Tetragonal KNa2AsS4 from first principles

The starting structure is a calculated one from the Alexandria database (agm004774542).

Method
The geometry is from HSE06 (420 eV cutoff) under symmetry constraints. Values from r2SCAN, the machine-learned potential PET-MAD-S 1.6 and r2SCAN+rVV10 follow a separate relaxation.

Computing times, on virtual CPUs of a shared Intel Xeon server
Method | k-points | One run
HSE06 | 5×5×5 | 3.2 min on 2 CPUs
r2SCAN | 5×5×5 | 1.8 min on 1 CPU
r2SCAN+rVV10 | 5×5×5 | 1.7 min on 1 CPU
r2SCANh | 3×3×3 | 2.8 min on 1 CPU
PET-MAD-S 1.6 | n/a | under 1 s on 1 CPU
One run is the wall time to compute the 8-atom cell from scratch, at fixed geometry with those k-points, plus any analysis of its bands, orbitals and charges, which differs between methods. Semilocal runs correct the energies, forces and stresses of r2SCANh for a coarse k-mesh, and a single run's time leaves them out.

The formation energy's elemental references include the S8 molecule.

Properties
Property | HSE06 | r2SCAN | PET-MAD-S 1.6 | r2SCAN+rVV10
Band gap (eV) | 3.23 | 2.35 | n/a | 2.28
Formation energy (eV/atom) | −0.911 | −0.986 | −0.994 | −1.019
Volume per atom (Å³) | 26.43 | 25.98 | 25.93 | 25.34
Harmonic-mean electron mass (m_e) | n/a | 0.756 | n/a | 0.712
Harmonic-mean hole mass (m_e) | n/a | 1.70 | n/a | 1.60

In HSE06 the gap is direct.

Stability
At 0 K, HSE06 finds no imaginary vibration at the zone centre, though PBEsol in a DFT program finds almost no stiffness against one strain.

Structure
Tetragonal, I-42m (No. 121), with a = 7.145 Å, c = 8.283 Å
Na 4d (0, 1/2, 1/4)
S 8i (0.177, 0.177, 0.353)
K 2a (0, 0, 0)
As 2b (0, 0, 1/2)

As has 4 S at 2.17 Å.